Crystal record: MgCd4HgSe4S2 (Cm)

MgCd4HgSe4S2 was modelled from MgCd4ZnSe6 (Cm; itself made from CdSe by substitution) by replacing Zn by Hg, then replacing 33.3% of the Se by S in an ordered pattern.

We optimised the atoms and lattice with plane-wave r2SCAN in VASP, keeping the symmetry. We then ran the hybrid PBE0@PBE (GPAW) on the result.

Computing times, on virtual CPUs of a shared Intel Xeon server
Method | k-points | One run
r2SCAN (VASP) | 6×6×3 | not given
LAK (VASP) | 6×6×3 | not given
PBE0@PBE (GPAW) | 3×3×2 | 4.6 min on 4 CPUs
One run is the wall time to compute the 12-atom cell from scratch, at fixed geometry with those k-points, plus any analysis of its bands, orbitals and charges, which differs between methods.

Spin-orbit coupling is left out of the properties listed below, though the crystal holds Hg. The formation energy's elemental references include the S8 molecule.

{"space_group": "Cm (No. 8)", "abc_angstrom": [15.725, 4.274, 10.147], "angles": [90, 105.35, 90], "sites": [["Mg", "2a", 0.4443, 0, 0.8876], ["Hg", "2a", 0.7235, 0, 0.9529], ["Se", "2a", 0.8515, 0, 0.8223], ["S", "2a", 0.236, 0, 0.0997], ["Se", "2a", 0.5151, 0, 0.1466], ["Se", "2a", 0.9003, 0, 0.4285], ["S", "2a", 0.181, 0, 0.4856], ["Se", "2a", 0.5681, 0, 0.7646], ["Cd", "2a", 0.3867, 0, 0.2712], ["Cd", "2a", 0.1153, 0, 0.2265], ["Cd", "2a", 0.0578, 0, 0.6068], ["Cd", "2a", 0.7723, 0, 0.5559]]}

At 0 K, the machine-learned potential SevenNet-0 finds no imaginary vibration in a supercell of 24 atoms. Its r2SCAN energy of mixing from MgCd4HgSe6 and MgCd4HgS6 in the Cm structure is +12 meV/atom.

Property | Method and value
Band gap (eV) | r2SCAN gives 1.14, PBE0@PBE gives 2.22
Formation energy (eV/atom) | r2SCAN gives −0.789
Volume per atom (Å³) | r2SCAN gives 27.40
Harmonic-mean electron mass (m_e) | r2SCAN gives 0.118

In r2SCAN the gap is direct; the valence edge is mainly Se p and S p; the conduction edge is mainly Cd s, Hg s and Se s.